Zr4PdPt3In8 (I4/mmm)

This crystal was modelled from ZrPdIn2 (P4/mmm) by replacing 75% of the Pd by Pt in an ordered pattern.

Our DFT code relaxed the cell in r2SCAN, with our DFT code's soft PAW datasets, plane waves to 500 eV, Gaussian smearing of 0.1 eV. That geometry also served for the hybrid HSE06 (our DFT code). A copy was also relaxed with PBEsol (our DFT code) and the machine-learned potential PET-OMat-S.

Computing times, on virtual CPUs of a shared AMD EPYC server
Method | k-points | One run
r2SCAN (our DFT code) | 5×5×5 | 77 s on 1 CPU
r2SCAN (GPAW) | 5×5×5 | not given
PBEsol (our DFT code) | 5×5×5 | 44 s on 1 CPU
r2SCAN+SOC (our DFT code) | 5×5×5 | 92 s on 4 CPUs
HSE06 (our DFT code) | 5×5×5 | 58 s on 12 CPUs
PET-OMat-S | n/a | under 1 s on 1 CPU
One run is the wall time to compute the 16-atom cell from scratch, at fixed geometry with those k-points, plus any analysis of its bands, orbitals and charges, which differs between methods.

HSE06 tends to make a metal's bands too wide and its moments too large, so a GGA is often nearer to measurement. The density of states is a broadened average over interpolated bands, and can be 20% or more from the value at the Fermi level itself.

Property | Method and value
Formation energy (eV/atom) | r2SCAN gives −0.501, PBEsol gives −0.444, PET-OMat-S gives −0.404
Volume per atom (Å³) | r2SCAN gives 19.77, PBEsol gives 19.30, PET-OMat-S gives 20.12
Bulk modulus (GPa) | PBEsol gives 124, PET-OMat-S gives 108
Density of states within 0.4 eV of E_F (states/eV per atom) | r2SCAN gives 0.42, HSE06 gives 0.35, PBEsol gives 0.46
Shear modulus (GPa) | PBEsol gives 46, PET-OMat-S gives 35
Debye temperature from elasticity (K) | PBEsol gives 258, PET-OMat-S gives 228

It has no band gap in r2SCAN. It has none in HSE06 either.

At 0 K, PBEsol finds no imaginary vibration at the zone centre. Its r2SCAN energy of mixing from ZrPdIn2 and ZrPtIn2 in the P4/mmm structure is −3 meV/atom.

data_Zr4PdPt3In8
_symmetry_space_group_name_H-M 'I4/mmm'
_symmetry_Int_Tables_number 139
_cell_length_a 6.528
_cell_length_b 6.528
_cell_length_c 14.85
_cell_angle_alpha 90
_cell_angle_beta 90
_cell_angle_gamma 90
loop_
_atom_site_label
_atom_site_fract_x
_atom_site_fract_y
_atom_site_fract_z
Zr1 0 0 0.2493
Zr2 0 0.5 0.25
Pt1 0 0 0
Pt2 0 0.5 0
Pd1 0 0 0.5
In1 0.2502 0.2502 0.1099